Relaxed structures: Ga6N5As

One point defect at a time was put into Ga6N5As: N vacancy (site 3 of 5); Ga vacancy (site 2 of 6); Ga vacancy (site 5 of 6). The perfect cell has 24 atoms. Its lattice was held, and the atoms relaxed.

A neutral N vacancy (site 3 of 5) in Ga6N5As (Cm), 24-atom cell, relaxed in r2SCAN:
23
Lattice="-0.0183 3.3019 5.4104 0.0183 3.3019 -5.4104 -8.6786 -1.651 0.0295" pbc="T T T"
As -6.547 1.672 -4.644
Ga -1.015 1.652 -2.753
Ga -3.85 3.315 -2.651
Ga -6.757 1.651 -2.308
N -7.84 -0.005 -1.978
N -4.717 1.642 -2.011
N -7.841 3.312 -1.983
N -1.926 3.299 -2.047
Ga -8.072 -0.055 -0.06
Ga -2.154 -0.032 -0.073
Ga -8.039 3.356 -0.07
Ga -4.347 5.02 -0.092
Ga -4.398 1.606 -0.038
Ga -1.907 3.293 -0.018
As -6.663 1.638 0.715
N -1.154 1.592 0.657
N -3.704 3.309 0.657
N -1.118 4.98 0.661
Ga -3.834 3.312 2.639
Ga -1.041 1.642 2.656
Ga -6.78 1.657 3.052
N -1.948 3.301 3.313
N -4.758 1.674 3.368

A neutral N vacancy (site 3 of 5) in Ga6N5As (Cm), 24-atom cell, relaxed in PBEsol:
23
Lattice="-0.0198 3.2867 5.4148 0.0198 3.2867 -5.4148 -8.7006 -1.6434 0.0319" pbc="T T T"
As -6.552 1.662 -4.635
Ga -1.023 1.648 -2.758
Ga -3.87 3.294 -2.671
Ga -6.772 1.641 -2.287
N -1.938 3.285 -2.052
N -7.866 -0.005 -1.978
N -4.737 1.627 -2.012
N -7.864 3.295 -1.983
Ga -8.101 -0.055 -0.058
Ga -2.148 -0.021 -0.085
Ga -8.073 3.34 -0.07
Ga -4.346 5.014 -0.087
Ga -4.386 1.576 -0.045
Ga -1.918 3.281 -0.027
As -6.656 1.63 0.727
N -1.157 1.589 0.66
N -3.713 3.292 0.658
N -1.129 4.962 0.661
Ga -3.847 3.294 2.637
Ga -1.048 1.634 2.657
Ga -6.793 1.65 3.076
N -1.956 3.286 3.311
N -4.774 1.669 3.378
